Relaxed structures: LaYS3

In LaYS3, one S atom in 24 (5-fold site) was replaced by P or As. All runs used one cell of 40 atoms, in which the atoms and the lattice relaxed.

P substituting for S (5-fold site) in LaYS3 (P21/m), 1 in 24, spin-polarized, relaxed in HSE06:
40
Lattice="7.2593 0 7.9233 -7.9175 8.0255 -0.0186 -7.9175 -8.0255 -0.0186" pbc="T T T"
S -5.427 -3.005 0.723
S -13.344 0.998 0.705
S -5.446 1.007 0.704
S -5.446 5.012 0.704
Y -10.628 -3.018 1.148
Y -10.606 0.969 1.14
Y -2.688 -2.976 1.158
Y -2.71 1.011 1.167
S -8.351 -2.999 2.465
S -8.348 1.025 2.495
S -0.434 0.993 2.484
S -8.348 4.994 2.495
La -6.427 -5.016 2.929
S -11.236 -1.023 2.92
S -3.319 -0.983 2.938
S -3.327 3.01 2.941
P -3.148 -5.016 3.017
La -6.362 -1.001 2.952
La 1.555 -1.005 2.971
La -6.367 3.01 2.977
S -5.257 -3.038 4.908
La -2.226 1.007 4.923
S 2.66 1.032 4.927
La -2.226 5.012 4.923
La -2.195 -2.998 4.97
La -10.113 0.992 4.952
S -5.267 0.998 4.954
S -5.267 5.021 4.954
S -0.223 -5.016 5.445
S -8.138 -1.043 5.378
S -0.22 -0.964 5.396
S -0.247 3.01 5.378
Y -5.885 -1.014 6.711
Y 2.032 -0.992 6.73
Y -5.872 3.01 6.734
Y 2.021 3.01 6.717
S -3.162 -5.016 7.18
S -3.152 -1.021 7.162
S 4.766 -0.985 7.18
S -3.139 3.01 7.167

P substituting for S (5-fold site) in LaYS3 (P21/m), 1 in 24, spin-polarized, relaxed in PBEsol:
40
Lattice="7.1899 0 7.8438 -7.8252 7.9401 -0.0336 -7.8252 -7.9401 -0.0336" pbc="T T T"
S -5.387 -2.97 0.717
S -13.212 0.985 0.684
S -5.392 0.996 0.708
S -5.392 4.959 0.708
Y -10.484 -2.983 1.108
Y -2.659 -2.957 1.134
Y -10.484 0.972 1.1
Y -2.659 0.998 1.141
S -8.239 -2.974 2.437
S -8.25 1.026 2.458
S -0.414 0.989 2.471
S -8.25 4.929 2.458
La -6.284 -4.963 2.877
S -11.094 -1.009 2.868
La -6.271 -0.987 2.899
S -3.268 -0.976 2.902
La 1.554 -0.998 2.933
La -6.26 2.978 2.92
S -3.27 2.978 2.901
P -3.135 -4.963 2.977
S -5.196 -3.001 4.842
La -2.18 -2.964 4.907
La -10.006 0.979 4.874
S -5.203 0.989 4.881
La -2.205 0.998 4.868
S 2.629 1.016 4.875
S -5.203 4.966 4.881
La -2.205 4.957 4.868
S -8.033 -1.031 5.288
S -0.208 -0.954 5.322
S -0.23 2.978 5.305
S -0.216 -4.963 5.361
Y -5.806 -1.001 6.63
Y -5.804 2.978 6.647
Y 2.02 -0.984 6.663
Y 2.001 2.978 6.656
S -3.095 -4.963 7.066
S -3.084 -1.004 7.055
S 4.741 -0.981 7.089
S -3.079 2.978 7.056

P substituting for S (5-fold site) in LaYS3 (P21/m), 1 in 24, spin-polarized, relaxed in r2SCAN:
40
Lattice="7.2759 0 7.9269 -7.9511 8.0442 -0.0043 -7.9511 -8.0442 -0.0043" pbc="T T T"
S -5.454 -3.011 0.725
S -13.405 1 0.721
S -5.47 1.009 0.709
S -5.47 5.024 0.709
Y -10.674 -3.024 1.172
Y -2.706 -2.986 1.169
Y -10.657 0.975 1.165
Y -2.723 1.013 1.177
S -8.387 -3.008 2.481
S -8.385 1.029 2.508
S -0.436 0.996 2.485
S -8.385 5.004 2.508
La -6.45 -5.028 2.938
S -11.285 -1.025 2.949
P -3.177 -5.028 3.032
La -6.394 -1.003 2.962
S -3.334 -0.986 2.953
La 1.557 -1.008 2.967
La -6.395 3.017 2.985
S -3.34 3.017 2.956
S -5.294 -3.043 4.927
La -2.244 1.009 4.947
S 2.657 1.032 4.932
La -2.244 5.024 4.947
La -2.216 -3.005 4.992
La -10.167 0.994 4.987
S -5.302 1.001 4.971
S -5.302 5.032 4.971
S -8.184 -1.044 5.409
S -0.232 -0.967 5.413
S -0.258 3.017 5.395
S -0.236 -5.028 5.461
Y -5.92 -1.015 6.734
Y 2.032 -0.996 6.738
Y 2.018 3.017 6.727
Y -5.909 3.017 6.755
S -3.187 -5.028 7.208
S -3.176 -1.023 7.19
S 4.775 -0.988 7.194
S -3.165 3.017 7.195

As substituting for S (5-fold site) in LaYS3 (P21/m), 1 in 24, spin-polarized, relaxed in HSE06:
40
Lattice="7.2635 0 7.9317 -7.922 8.0411 -0.0186 -7.922 -8.0411 -0.0186" pbc="T T T"
S -5.424 -3.001 0.718
S -13.347 0.991 0.699
S -5.453 1.012 0.701
S -5.453 5.018 0.701
Y -2.678 -2.951 1.144
Y -10.6 0.941 1.125
Y -10.644 -3.03 1.15
Y -2.722 1.02 1.169
S -8.362 -2.997 2.46
S -8.351 1.022 2.507
S -0.44 0.986 2.478
S -8.351 5.008 2.507
La -6.462 -5.026 2.926
S -11.242 -1.032 2.922
S -3.32 -0.978 2.941
S -3.333 3.015 2.947
As -3.175 -5.026 3.033
La -6.36 -1.005 2.955
La 1.562 -1.005 2.973
La -6.377 3.015 2.986
S -5.259 -3.043 4.914
La -2.231 1.013 4.922
S 2.663 1.033 4.932
La -2.231 5.018 4.922
La -2.179 -2.988 5
La -10.101 0.977 4.981
S -5.271 0.998 4.961
S -5.271 5.032 4.961
S -8.138 -1.063 5.382
S -0.216 -0.948 5.401
S -0.25 3.015 5.376
S -0.219 -5.026 5.463
Y -5.889 -1.021 6.716
Y 2.033 -0.99 6.735
Y -5.865 3.015 6.747
Y 2.024 3.015 6.717
S -3.164 -5.026 7.193
S -3.151 -1.035 7.165
S 4.771 -0.975 7.184
S -3.135 3.015 7.176

As substituting for S (5-fold site) in LaYS3 (P21/m), 1 in 24, spin-polarized, relaxed in PBEsol:
40
Lattice="7.2006 0 7.8487 -7.8351 7.9541 -0.0353 -7.8351 -7.9541 -0.0353" pbc="T T T"
S -5.385 -2.968 0.716
S -13.22 0.98 0.68
S -5.404 1.001 0.704
S -5.404 4.965 0.704
Y -10.511 -2.995 1.106
Y -2.647 -2.93 1.116
Y -10.483 0.942 1.081
Y -2.676 1.006 1.141
S -8.259 -2.966 2.426
S -8.259 1.021 2.466
S -0.424 0.977 2.461
S -8.259 4.944 2.466
La -6.34 -4.971 2.869
S -11.106 -1.016 2.867
La -6.273 -0.991 2.898
S -3.271 -0.973 2.902
La 1.563 -0.997 2.933
La -6.275 2.983 2.926
S -3.28 2.983 2.904
As -3.15 -4.971 2.993
S -5.198 -3.009 4.839
La -2.16 -2.952 4.934
La -9.995 0.964 4.898
S -5.21 0.989 4.884
La -2.211 1.003 4.864
S 2.637 1.02 4.874
S -5.21 4.976 4.884
La -2.211 4.962 4.864
S -8.036 -1.053 5.289
S -0.201 -0.935 5.324
S -0.234 2.983 5.301
S -0.209 -4.971 5.379
Y -5.811 -1.007 6.629
Y 2.007 2.983 6.65
Y 2.024 -0.981 6.664
Y -5.799 2.983 6.656
S -3.099 -4.971 7.071
S -3.087 -1.017 7.052
S 4.748 -0.972 7.087
S -3.075 2.983 7.059

As substituting for S (5-fold site) in LaYS3 (P21/m), 1 in 24, spin-polarized, relaxed in r2SCAN:
40
Lattice="7.2806 0 7.9343 -7.9563 8.0591 -0.0043 -7.9563 -8.0591 -0.0043" pbc="T T T"
S -5.453 -3.008 0.721
S -13.409 0.994 0.717
S -5.477 1.014 0.706
S -5.477 5.03 0.706
Y -10.691 -3.036 1.175
Y -2.696 -2.963 1.155
Y -10.653 0.948 1.151
Y -2.735 1.021 1.179
S -8.398 -3.005 2.475
S -8.389 1.025 2.518
S -0.442 0.99 2.48
S -8.389 5.02 2.518
La -6.485 -5.037 2.935
As -3.2 -5.037 3.049
S -11.291 -1.033 2.951
La -6.392 -1.007 2.964
S -3.335 -0.982 2.955
La 1.564 -1.008 2.969
La -6.406 3.022 2.993
S -3.347 3.022 2.96
S -5.298 -3.048 4.933
La -2.25 1.015 4.946
S 2.658 1.033 4.937
La -2.25 5.029 4.946
La -2.2 -2.995 5.02
La -10.156 0.98 5.015
S -5.307 1.002 4.978
S -5.307 5.043 4.978
S -8.186 -1.063 5.413
S -0.229 -0.952 5.418
S -0.261 3.022 5.392
S -0.232 -5.037 5.477
Y -5.924 -1.021 6.739
Y 2.032 -0.994 6.743
Y 2.021 3.022 6.727
Y -5.903 3.022 6.767
S -3.19 -5.037 7.219
S -3.177 -1.035 7.193
S 4.779 -0.979 7.197
S -3.161 3.022 7.203
